Relaxed structures: CaF2

In CaF2, a fraction x of the F atoms was replaced by Cl. Every composition used one cell of 12 atoms with 8 of these sites, and the atoms and the lattice relaxed.

CaF2 (Pnma), relaxed in WC (SIESTA):
{"group": "Pnma", "cell": {"a": 5.889, "b": 3.55, "c": 6.933}, "sites": [["Ca", "4c", 0.2492, 0.25, 0.8896], ["F", "4c", 0.0216, 0.75, 0.6654], ["F", "4c", 0.1427, 0.75, 0.0742]]}

Ca4ClF7 (Pm), relaxed in r2SCAN (our DFT code):
{"group": "Pm", "cell": {"a": 6.14, "b": 3.718, "c": 8.136, "beta": 98.62}, "sites": [["Ca", "1a", 0.2614, 0, 0.9701], ["Ca", "1a", 0.7766, 0, 0.5352], ["Ca", "1b", 0.2516, 0.5, 0.4141], ["Ca", "1b", 0.7484, 0.5, 0.1317], ["Cl", "1a", 0.8224, 0, 0.8782], ["F", "1a", 0.4003, 0, 0.5415], ["F", "1a", 0.5455, 0, 0.1691], ["F", "1a", 0.9823, 0, 0.3225], ["F", "1b", 0.0089, 0.5, 0.5953], ["F", "1b", 0.1403, 0.5, 0.1292], ["F", "1b", 0.4326, 0.5, 0.9173], ["F", "1b", 0.6297, 0.5, 0.3958]]}

Ca4ClF7 (Pm), relaxed in PBEsol (our DFT code):
{"group": "Pm", "cell": {"a": 6.116, "b": 3.701, "c": 8.155, "beta": 98.74}, "sites": [["Ca", "1a", 0.2605, 0, 0.9734], ["Ca", "1a", 0.7766, 0, 0.5339], ["Ca", "1b", 0.2501, 0.5, 0.4158], ["Ca", "1b", 0.7485, 0.5, 0.1297], ["Cl", "1a", 0.8232, 0, 0.8775], ["F", "1a", 0.4017, 0, 0.5406], ["F", "1a", 0.5499, 0, 0.1662], ["F", "1a", 0.9848, 0, 0.325], ["F", "1b", 0.0068, 0.5, 0.5948], ["F", "1b", 0.1394, 0.5, 0.1312], ["F", "1b", 0.4301, 0.5, 0.9182], ["F", "1b", 0.6282, 0.5, 0.3936]]}

Ca4ClF7 (Pm), relaxed in WC (SIESTA):
{"group": "Pm", "cell": {"a": 6.079, "b": 3.698, "c": 8.058, "beta": 97.7}, "sites": [["Ca", "1a", 0.2658, 0, 0.9681], ["Ca", "1a", 0.7732, 0, 0.536], ["Ca", "1b", 0.2498, 0.5, 0.4123], ["Ca", "1b", 0.7501, 0.5, 0.1317], ["Cl", "1a", 0.8254, 0, 0.8803], ["F", "1a", 0.3952, 0, 0.5439], ["F", "1a", 0.5434, 0, 0.172], ["F", "1a", 0.9824, 0, 0.3213], ["F", "1b", 0.0042, 0.5, 0.5957], ["F", "1b", 0.141, 0.5, 0.1263], ["F", "1b", 0.4409, 0.5, 0.9156], ["F", "1b", 0.6286, 0.5, 0.3968]]}

Ca4Cl5F3 (Pm), relaxed in PBEsol (our DFT code) (doubtful: two programs disagree under PBEsol):
{"group": "Pm", "cell": {"a": 6.816, "b": 3.85, "c": 9.009, "beta": 102.97}, "sites": [["Ca", "1a", 0.2391, 0, 0.9201], ["Ca", "1a", 0.6926, 0, 0.657], ["Ca", "1b", 0.2233, 0.5, 0.4496], ["Ca", "1b", 0.7688, 0.5, 0.0745], ["Cl", "1a", 0.946, 0, 0.3118], ["Cl", "1b", 0.0222, 0.5, 0.6995], ["Cl", "1b", 0.2057, 0.5, 0.119], ["Cl", "1b", 0.5037, 0.5, 0.8014], ["Cl", "1b", 0.611, 0.5, 0.4339], ["F", "1a", 0.3411, 0, 0.5564], ["F", "1a", 0.5644, 0, 0.0596], ["F", "1a", 0.8822, 0, 0.9171]]}

Ca4Cl5F3 (Pm), relaxed in WC (SIESTA):
{"group": "Pm", "cell": {"a": 6.8, "b": 3.909, "c": 8.593, "beta": 101.32}, "sites": [["Ca", "1a", 0.239, 0, 0.916], ["Ca", "1a", 0.7009, 0, 0.6482], ["Ca", "1b", 0.2331, 0.5, 0.4516], ["Ca", "1b", 0.7572, 0.5, 0.0856], ["Cl", "1a", 0.9511, 0, 0.3277], ["Cl", "1b", 0.0201, 0.5, 0.698], ["Cl", "1b", 0.1943, 0.5, 0.1182], ["Cl", "1b", 0.5033, 0.5, 0.7989], ["Cl", "1b", 0.613, 0.5, 0.4149], ["F", "1a", 0.3518, 0, 0.5585], ["F", "1a", 0.5582, 0, 0.066], ["F", "1a", 0.8781, 0, 0.9163]]}

Ca2Cl3F (Pmn21), relaxed in PBEsol (our DFT code):
{"group": "Pmn2_1", "cell": {"a": 3.876, "b": 6.925, "c": 9.253}, "sites": [["Ca", "2a", 0, 0.4814, 0.5525], ["Ca", "2a", 0, 0.9401, 0.8647], ["Cl", "2a", 0, 0.0881, 0.5748], ["Cl", "2a", 0, 0.2821, 0.2058], ["Cl", "2a", 0, 0.7533, 0.3397], ["F", "2a", 0, 0.6184, 0.9624]]}

Ca2Cl3F (Pmn21), relaxed in WC (SIESTA):
{"group": "Pmn2_1", "cell": {"a": 3.878, "b": 6.912, "c": 9.062}, "sites": [["Ca", "2a", 0, 0.4712, 0.5617], ["Ca", "2a", 0, 0.9457, 0.8646], ["Cl", "2a", 0, 0.0774, 0.5734], ["Cl", "2a", 0, 0.2774, 0.204], ["Cl", "2a", 0, 0.7394, 0.3322], ["F", "2a", 0, 0.6263, 0.964]]}

CaCl2 (Pnma), relaxed in r2SCAN (our DFT code):
{"group": "Pnma", "cell": {"a": 7.225, "b": 4.413, "c": 8.736}, "sites": [["Ca", "4c", 0.2412, 0.75, 0.4004], ["Cl", "4c", 0.0091, 0.75, 0.658], ["Cl", "4c", 0.1402, 0.75, 0.0827]]}

CaCl2 (Pnma), relaxed in PBEsol (our DFT code):
{"group": "Pnma", "cell": {"a": 7.139, "b": 4.351, "c": 8.629}, "sites": [["Ca", "4c", 0.2415, 0.75, 0.3987], ["Cl", "4c", 0.0104, 0.75, 0.6589], ["Cl", "4c", 0.1406, 0.75, 0.0818]]}

CaCl2 (Pnma), relaxed in WC (SIESTA):
{"group": "Pnma", "cell": {"a": 7.135, "b": 4.324, "c": 8.542}, "sites": [["Ca", "4c", 0.2441, 0.75, 0.392], ["Cl", "4c", 0.0175, 0.75, 0.6636], ["Cl", "4c", 0.1427, 0.75, 0.0765]]}
